Relaxed structures: MgCd2Zn2S5

Films of MgCd2Zn2S5 with (010) faces were cut to different thicknesses. Each has the bulk's composition, and bare surfaces. Indices refer to the conventional cell of the ordered crystal (Cm). The in-plane lattice was held at the bulk's, and all atoms relaxed.

MgCd2Zn2S5 (Cm), relaxed in PBEsol:
{"group": "Cm", "cell": {"a": 13.157, "b": 3.942, "c": 9.702, "beta": 119.44}, "sites": [["Cd", "2a", 0.0029, 0, 0.0119], ["Cd", "2a", 0.3998, 0, 0.5966], ["Mg", "2a", 0.3001, 0.5, 0.192], ["S", "2a", 0.0085, 0, 0.275], ["S", "2a", 0.1087, 0.5, 0.6538], ["S", "2a", 0.2022, 0, 0.0357], ["S", "2a", 0.2867, 0.5, 0.4336], ["S", "2a", 0.3906, 0, 0.8486], ["Zn", "2a", 0.1024, 0.5, 0.4094], ["Zn", "2a", 0.1981, 0, 0.7932]]}

MgCd2Zn2S5 (Cm), relaxed in r2SCAN:
{"group": "Cm", "cell": {"a": 13.252, "b": 3.967, "c": 9.767, "beta": 119.49}, "sites": [["Cd", "2a", 0.1006, 0.5, 0.4043], ["Cd", "2a", 0.4964, 0.5, 0.9874], ["Mg", "2a", 0.2, 0, 0.808], ["S", "2a", 0.1093, 0.5, 0.1516], ["S", "2a", 0.2145, 0, 0.5686], ["S", "2a", 0.2964, 0.5, 0.9629], ["S", "2a", 0.3909, 0, 0.3457], ["S", "2a", 0.4928, 0.5, 0.725], ["Zn", "2a", 0.3012, 0.5, 0.2059], ["Zn", "2a", 0.3979, 0, 0.5905]]}

MgCd2Zn2S5 (Cm), relaxed in r2SCAN+D4:
{"group": "Cm", "cell": {"a": 13.204, "b": 3.951, "c": 9.732, "beta": 119.5}, "sites": [["Cd", "2a", 0.0038, 0, 0.013], ["Cd", "2a", 0.3995, 0, 0.5957], ["Mg", "2a", 0.2999, 0.5, 0.1919], ["S", "2a", 0.0071, 0, 0.2752], ["S", "2a", 0.1092, 0.5, 0.6543], ["S", "2a", 0.2036, 0, 0.037], ["S", "2a", 0.2853, 0.5, 0.4311], ["S", "2a", 0.3908, 0, 0.8484], ["Zn", "2a", 0.102, 0.5, 0.4095], ["Zn", "2a", 0.1987, 0, 0.7939]]}

The (010) surface of MgCd2Zn2S5 (Cm), 3.9 Å film, relaxed in HSE06:
20
Lattice="12.0133 0.0029 0 -2.657 9.4277 0 0 0 14.9712" pbc="T T F"
S 8.41 1.374 6.349
S 4.101 7.1 6.256
S -1.076 8.963 6.288
S 2.819 3.102 6.411
S 9.486 5.041 6.482
Zn 3.143 0.966 7.104
Cd 4.433 4.824 7.137
Mg 5.804 8.534 7.075
Zn 9.819 2.921 7.238
Cd -0.822 6.685 7.181
Zn 2.484 7.633 7.733
Cd 11.768 0.112 7.834
Cd 6.513 1.972 7.79
Mg 1.126 3.819 7.896
Zn 7.821 5.681 7.867
S 4.807 0.325 8.489
S 1.075 6.086 8.622
S 7.498 7.817 8.56
S -0.577 2.385 8.715
S 6.259 4.25 8.684

The (010) surface of MgCd2Zn2S5 (Cm), 3.9 Å film, relaxed in PBEsol:
20
Lattice="11.9053 -0.0001 0 -2.6354 9.337 0 0 0 14.9712" pbc="T T F"
S 4.038 7.019 6.244
S 8.335 1.374 6.314
S -1.054 8.88 6.28
S 2.807 3.06 6.398
S 9.411 4.988 6.478
Zn 3.123 0.954 7.125
Mg 5.732 8.454 7.101
Zn 9.723 2.885 7.249
Cd 4.392 4.775 7.164
Cd -0.816 6.63 7.216
Zn 2.452 7.554 7.722
Cd 11.662 0.106 7.808
Cd 6.455 1.962 7.755
Zn 7.758 5.623 7.846
Mg 1.097 3.785 7.87
S 4.776 0.319 8.493
S 7.442 7.729 8.573
S -0.597 2.35 8.727
S 6.216 4.212 8.691
S 1.064 6.042 8.657

The (010) surface of MgCd2Zn2S5 (Cm), 3.9 Å film, relaxed in r2SCAN:
20
Lattice="11.9817 0.0054 0 -2.648 9.402 0 0 0 14.9712" pbc="T T F"
S 4.076 7.084 6.249
S 8.401 1.377 6.339
S -1.057 8.943 6.272
S 2.822 3.083 6.423
S 9.461 5.023 6.488
Zn 3.137 0.958 7.111
Mg 5.783 8.512 7.076
Zn 9.787 2.915 7.249
Cd 4.42 4.819 7.163
Cd -0.824 6.675 7.204
Zn 2.472 7.613 7.723
Cd 11.735 0.121 7.809
Cd 6.491 1.976 7.767
Mg 1.116 3.808 7.895
Zn 7.804 5.662 7.861
S 4.795 0.319 8.483
S 7.488 7.787 8.548
S 1.086 6.075 8.632
S -0.591 2.38 8.722
S 6.258 4.245 8.699

The (010) surface of MgCd2Zn2S5 (Cm), 3.9 Å film, relaxed in r2SCAN+D4:
20
Lattice="11.9383 0.0055 0 -2.6383 9.3681 0 0 0 14.9712" pbc="T T F"
S 4.055 7.059 6.247
S 8.367 1.371 6.324
S -1.049 8.909 6.257
S 2.811 3.076 6.415
S 9.422 5.008 6.475
Zn 3.129 0.955 7.107
Mg 5.764 8.48 7.074
Zn 9.751 2.904 7.24
Cd 4.41 4.802 7.17
Cd -0.818 6.648 7.201
Zn 2.462 7.585 7.731
Cd 11.699 0.121 7.801
Cd 6.471 1.966 7.77
Mg 1.114 3.793 7.898
Zn 7.779 5.641 7.864
S 4.772 0.321 8.497
S 1.078 6.052 8.647
S 7.461 7.762 8.556
S -0.595 2.372 8.724
S 6.239 4.228 8.714

The (010) surface of MgCd2Zn2S5 (Cm), 5.9 Å film, relaxed in HSE06:
30
Lattice="12.0133 0.0029 0 -2.657 9.4277 0 0 0 16.9425" pbc="T T F"
S 8.185 1.407 6.319
S -1.201 9.018 6.3
S 2.674 3.138 6.397
S 9.31 5.117 6.445
S 3.977 7.197 6.425
Cd 4.43 4.808 6.767
Cd -0.799 6.644 6.777
Mg 5.907 8.536 6.76
Zn 3.143 0.98 6.883
Zn 9.745 2.934 6.874
S 4.721 0.373 8.471
Cd 6.859 1.806 8.471
S -0.661 2.418 8.471
Mg 1.464 3.664 8.471
S 6.21 4.263 8.471
Zn 8.185 5.567 8.471
S 0.975 6.069 8.471
Zn 2.861 7.536 8.471
S 7.482 7.86 8.471
Cd -2.499 9.413 8.471
Zn 3.143 0.98 10.06
Zn 9.745 2.934 10.068
Cd 4.43 4.808 10.175
Cd -0.799 6.644 10.166
Mg 5.907 8.536 10.183
S 2.674 3.138 10.545
S 9.31 5.117 10.497
S 3.977 7.197 10.517
S 8.185 1.407 10.623
S -1.201 9.018 10.643

The (010) surface of MgCd2Zn2S5 (Cm), 5.9 Å film, relaxed in PBEsol:
30
Lattice="11.9053 -0.0001 0 -2.6354 9.337 0 0 0 16.9425" pbc="T T F"
S 8.093 1.411 6.308
S -1.19 8.942 6.301
S 2.653 3.091 6.387
S 3.914 7.126 6.427
S 9.212 5.069 6.451
Cd 4.374 4.761 6.822
Cd -0.809 6.589 6.834
Mg 5.856 8.453 6.776
Zn 3.115 0.968 6.934
Zn 9.634 2.909 6.917
S 4.702 0.358 8.471
Cd 6.821 1.778 8.471
S -0.667 2.383 8.471
Mg 1.463 3.612 8.471
S 6.177 4.218 8.471
Zn 8.132 5.505 8.471
S 0.987 6.017 8.471
Zn 2.856 7.46 8.471
S 7.444 7.768 8.471
Cd -2.452 9.319 8.471
Zn 3.115 0.968 10.008
Zn 9.634 2.909 10.025
Cd 4.374 4.761 10.12
Cd -0.809 6.589 10.109
Mg 5.856 8.453 10.167
S 9.212 5.069 10.491
S 3.914 7.126 10.516
S 8.093 1.411 10.635
S 2.653 3.091 10.556
S -1.19 8.942 10.641

The (010) surface of MgCd2Zn2S5 (Cm), 5.9 Å film, relaxed in r2SCAN:
30
Lattice="11.9817 0.0054 0 -2.648 9.402 0 0 0 16.9425" pbc="T T F"
S 8.17 1.411 6.312
S -1.19 9 6.295
S 2.667 3.115 6.399
S 3.958 7.188 6.428
S 9.278 5.104 6.452
Cd 4.408 4.799 6.79
Cd -0.799 6.627 6.802
Mg 5.902 8.513 6.755
Zn 3.129 0.976 6.909
Zn 9.702 2.935 6.898
S 4.709 0.366 8.471
Cd 6.85 1.795 8.471
S -0.671 2.414 8.471
Mg 1.458 3.646 8.471
S 6.211 4.254 8.471
Zn 8.172 5.552 8.471
S 0.998 6.054 8.471
Zn 2.867 7.52 8.471
S 7.472 7.83 8.471
Cd -2.481 9.388 8.471
Zn 3.129 0.976 10.033
Zn 9.702 2.935 10.045
Cd -0.799 6.627 10.14
Cd 4.408 4.799 10.152
Mg 5.902 8.513 10.187
S 2.667 3.115 10.544
S 9.278 5.104 10.491
S 3.958 7.188 10.514
S 8.17 1.411 10.631
S -1.19 9 10.648

The (010) surface of MgCd2Zn2S5 (Cm), 5.9 Å film, relaxed in r2SCAN+D4:
30
Lattice="11.9383 0.0055 0 -2.6383 9.3681 0 0 0 16.9425" pbc="T T F"
S 8.135 1.406 6.307
S -1.191 8.968 6.291
S 2.651 3.107 6.396
S 9.24 5.089 6.449
S 3.939 7.165 6.425
Cd 4.396 4.781 6.79
Cd -0.79 6.601 6.802
Mg 5.886 8.48 6.751
Zn 3.118 0.972 6.907
Zn 9.668 2.924 6.896
S 4.69 0.365 8.471
Cd 6.829 1.784 8.471
S -0.669 2.406 8.471
Mg 1.455 3.631 8.471
S 6.19 4.238 8.471
Zn 8.147 5.532 8.471
S 0.998 6.031 8.471
Zn 2.862 7.494 8.471
S 7.445 7.803 8.471
Cd -2.467 9.352 8.471
Zn 3.118 0.972 10.035
Zn 9.668 2.924 10.046
Cd -0.79 6.601 10.141
Cd 4.396 4.781 10.152
Mg 5.886 8.48 10.191
S 2.651 3.107 10.547
S 9.24 5.089 10.494
S 3.939 7.165 10.517
S 8.135 1.406 10.635
S -1.191 8.968 10.652

The (010) surface of MgCd2Zn2S5 (Cm), 7.9 Å film, relaxed in HSE06:
40
Lattice="12.0133 0.0029 0 -2.657 9.4277 0 0 0 18.9137" pbc="T T F"
S -1.185 9.018 6.224
S 8.242 1.412 6.266
S 2.692 3.132 6.355
S 9.297 5.11 6.447
S 3.937 7.199 6.383
Zn 3.109 0.984 6.947
Cd 4.39 4.833 6.864
Cd -0.857 6.67 6.876
Mg 5.827 8.551 6.86
Zn 9.739 2.95 6.986
Cd 0.064 0.016 8.263
Cd 6.789 1.836 8.266
Mg 1.44 3.685 8.345
Zn 2.742 7.554 8.335
Zn 8.119 5.593 8.383
S 4.687 0.392 8.51
S 6.171 4.277 8.524
S 0.912 6.07 8.517
S 7.433 7.864 8.51
S -0.67 2.444 8.554
S 8.248 1.358 10.396
S 2.755 3.149 10.404
S 9.365 5.107 10.404
S 4.008 7.159 10.36
S -1.164 8.99 10.389
Zn 3.441 0.877 10.531
Zn 10.077 2.842 10.578
Cd -0.546 6.548 10.648
Mg 6.118 8.4 10.568
Cd 4.742 4.731 10.651
Zn 2.403 7.662 11.928
Cd 11.725 0.121 12.05
Cd 6.478 1.958 12.037
Zn 7.787 5.7 11.967
Mg 1.149 3.836 12.053
S 4.619 0.395 12.467
S 11.272 2.486 12.531
S 0.907 6.124 12.648
S 7.371 7.847 12.559
S 6.15 4.306 12.69

The (010) surface of MgCd2Zn2S5 (Cm), 7.9 Å film, relaxed in PBEsol:
40
Lattice="11.9053 -0.0001 0 -2.6354 9.337 0 0 0 18.9137" pbc="T T F"
S -1.175 8.94 6.24
S 8.156 1.416 6.263
S 2.689 3.084 6.337
S 3.869 7.127 6.397
S 9.202 5.06 6.466
Cd 4.337 4.789 6.928
Mg 5.76 8.474 6.916
Zn 3.078 0.972 6.999
Zn 9.626 2.924 7.037
Cd -0.877 6.62 6.957
Cd 0.076 0.017 8.276
Cd 6.735 1.815 8.269
Mg 1.438 3.636 8.327
Zn 2.72 7.478 8.348
Zn 8.065 5.53 8.401
S 4.655 0.379 8.524
S 6.133 4.238 8.542
S 0.912 6.014 8.543
S 7.389 7.771 8.537
S -0.676 2.416 8.568
S 3.959 7.085 10.346
S 8.182 1.346 10.371
S 2.754 3.103 10.377
S 9.29 5.048 10.39
S -1.137 8.906 10.372
Zn 3.43 0.862 10.513
Zn 9.99 2.809 10.566
Cd 4.711 4.685 10.638
Cd -0.536 6.483 10.645
Mg 6.073 8.304 10.586
Zn 7.713 5.641 11.915
Zn 2.355 7.592 11.877
Cd 11.608 0.121 11.986
Cd 6.394 1.952 11.957
Mg 1.125 3.806 11.998
S 4.567 0.392 12.447
S 11.139 2.458 12.517
S 7.324 7.753 12.577
S 6.095 4.272 12.673
S 0.885 6.085 12.651

The (010) surface of MgCd2Zn2S5 (Cm), 7.9 Å film, relaxed in r2SCAN:
40
Lattice="11.9817 0.0054 0 -2.648 9.402 0 0 0 18.9137" pbc="T T F"
S -1.171 8.999 6.217
S 8.234 1.417 6.26
S 2.692 3.111 6.362
S 3.91 7.189 6.391
S 9.264 5.096 6.464
Cd 4.369 4.827 6.9
Cd -0.864 6.659 6.915
Mg 5.815 8.527 6.859
Zn 3.094 0.979 6.97
Zn 9.7 2.95 7.013
Cd 0.065 0.018 8.255
Cd 6.777 1.828 8.261
Mg 1.44 3.668 8.35
Zn 2.737 7.538 8.342
Zn 8.106 5.575 8.396
S 4.673 0.387 8.512
S 6.168 4.269 8.54
S 0.927 6.053 8.529
S 7.421 7.832 8.508
S -0.677 2.443 8.56
S 8.242 1.355 10.385
S 2.754 3.129 10.405
S 9.34 5.091 10.402
S 3.99 7.147 10.354
S -1.147 8.968 10.374
Zn 3.439 0.871 10.517
Zn 10.051 2.84 10.572
Mg 6.107 8.372 10.564
Cd 4.732 4.722 10.658
Cd -0.538 6.526 10.653
Zn 7.761 5.683 11.944
Zn 2.385 7.648 11.901
Cd 11.684 0.129 12.014
Cd 6.451 1.961 11.999
Mg 1.148 3.824 12.055
S 4.597 0.392 12.45
S 11.225 2.49 12.523
S 7.359 7.814 12.552
S 6.144 4.301 12.697
S 0.919 6.115 12.654

The (010) surface of MgCd2Zn2S5 (Cm), 7.9 Å film, relaxed in r2SCAN+D4:
40
Lattice="11.9383 0.0055 0 -2.6383 9.3681 0 0 0 18.9137" pbc="T T F"
S -1.17 8.966 6.214
S 8.204 1.411 6.255
S 2.68 3.102 6.36
S 3.891 7.165 6.39
S 9.224 5.081 6.464
Cd 4.357 4.811 6.907
Cd -0.86 6.633 6.924
Mg 5.798 8.494 6.858
Zn 3.083 0.975 6.972
Zn 9.665 2.94 7.015
Cd 0.065 0.019 8.253
Cd 6.755 1.818 8.257
Mg 1.437 3.654 8.349
Zn 2.729 7.512 8.344
Zn 8.078 5.555 8.4
S 4.655 0.387 8.514
S 6.146 4.252 8.549
S 0.925 6.031 8.537
S 7.392 7.804 8.514
S -0.674 2.436 8.564
S 8.213 1.35 10.376
S 2.742 3.118 10.4
S 9.305 5.073 10.4
S 3.976 7.123 10.35
S -1.142 8.934 10.365
Zn 3.428 0.868 10.514
Zn 10.017 2.83 10.57
Mg 6.087 8.341 10.565
Cd 4.715 4.705 10.66
Cd -0.534 6.5 10.656
Zn 7.733 5.662 11.942
Zn 2.377 7.621 11.899
Cd 11.645 0.13 12.006
Cd 6.429 1.952 11.989
Mg 1.148 3.807 12.056
S 4.574 0.394 12.45
S 11.179 2.484 12.524
S 7.33 7.789 12.554
S 6.118 4.285 12.7
S 0.916 6.093 12.659
